Relaxed structures: CsRbTe

In CsRbTe, a fraction x of the Te atoms was replaced by Se. Every composition used one cell of 12 atoms with 4 of these sites, and the atoms and the lattice relaxed.

CsRbTe (P4/nmm), relaxed in r2SCAN (VASP):
{"group": "P4/nmm", "origin": 2, "cell": {"a": 6.191, "c": 8.771}, "sites": [["Cs", "2a", 0.25, 0.75, 0], ["Rb", "2b", 0.25, 0.75, 0.5], ["Te", "2c", 0.25, 0.25, 0.736]]}

CsRbTe (P4/nmm), relaxed in PBEsol (GPAW):
{"group": "P4/nmm", "origin": 2, "cell": {"a": 6.081, "c": 8.616}, "sites": [["Cs", "2a", 0.25, 0.75, 0], ["Rb", "2b", 0.25, 0.75, 0.5], ["Te", "2c", 0.25, 0.25, 0.7377]]}

Cs4Rb4Te3Se (I4mm), relaxed in PBEsol (GPAW):
{"group": "I4mm", "cell": {"a": 8.482, "c": 16.972}, "sites": [["Cs", "8c", 0.2431, 0.2431, 0.7531], ["Rb", "8c", 0.2431, 0.2431, 0.9971], ["Se", "2a", 0, 0, 0.8809], ["Te", "2a", 0, 0, 0.3811], ["Te", "4b", 0, 0.5, 0.1187]]}

Cs4Rb4TeSe3 (I4mm), relaxed in PBEsol (GPAW):
{"group": "I4mm", "cell": {"a": 8.241, "c": 16.482}, "sites": [["Cs", "8c", 0.2432, 0.2432, 0.2531], ["Rb", "8c", 0.2431, 0.2431, 0.9971], ["Se", "2a", 0, 0, 0.1188], ["Se", "4b", 0, 0.5, 0.3809], ["Te", "2a", 0, 0, 0.6184]]}

CsRbSe (P4/nmm), relaxed in r2SCAN (VASP):
{"group": "P4/nmm", "origin": 2, "cell": {"a": 5.833, "c": 8.25}, "sites": [["Cs", "2a", 0.25, 0.75, 0], ["Rb", "2b", 0.25, 0.75, 0.5], ["Se", "2c", 0.25, 0.25, 0.7358]]}

CsRbSe (P4/nmm), relaxed in PBEsol (GPAW):
{"group": "P4/nmm", "origin": 2, "cell": {"a": 5.739, "c": 8.128}, "sites": [["Cs", "2a", 0.25, 0.75, 0], ["Rb", "2b", 0.25, 0.75, 0.5], ["Se", "2c", 0.25, 0.25, 0.7377]]}
